TiMo2VS8 (P-6m2)

This crystal was built from WMo2VS8 (P-6m2; itself made from WS2 by substitution) by replacing W by Ti.

How was it computed?
The geometry is from PBE+D3(BJ) (VASP, 500 eV cutoff) under symmetry constraints.

Computing times, on virtual CPUs of a shared server
Method | k-points | One run
PBE+D3(BJ) (VASP) | 11×11×1 | 3.7 min on 6 CPUs
One run is the wall time to compute the 12-atom cell from scratch, at fixed geometry with those k-points, plus any analysis of its bands, orbitals and charges, which differs between methods.

The density of states is a broadened average over interpolated bands, and can be 20% or more from the value at the Fermi level itself. The formation energy's elemental references include the S8 molecule. The spins were started parallel, and another order may lie lower.

Where are the atoms?
data_TiMo2VS8
_symmetry_space_group_name_H-M 'P-6m2'
_symmetry_Int_Tables_number 187
_cell_length_a 3.18
_cell_length_b 3.18
_cell_length_c 23.72
_cell_angle_alpha 90
_cell_angle_beta 90
_cell_angle_gamma 120
loop_
_atom_site_label
_atom_site_fract_x
_atom_site_fract_y
_atom_site_fract_z
S1 0.3333 0.6667 0.0648
S2 0.6667 0.3333 0.3171
S3 0.6667 0.3333 0.1863
S4 0.3333 0.6667 0.438
V1 0.6667 0.3333 0.5
Mo1 0.3333 0.6667 0.2517
Ti1 0.6667 0.3333 0

What does the calculation predict?
Property | PBE+D3(BJ)
Formation energy (eV/atom) | −1.057
Spin moment per atom (μB) | 0.07
Volume per atom (Å³) | 17.32
Density of states within 0.4 eV of E_F (states/eV per atom) | 0.26

It has no band gap in PBE+D3(BJ), and the states at the Fermi level are mainly V d and S p.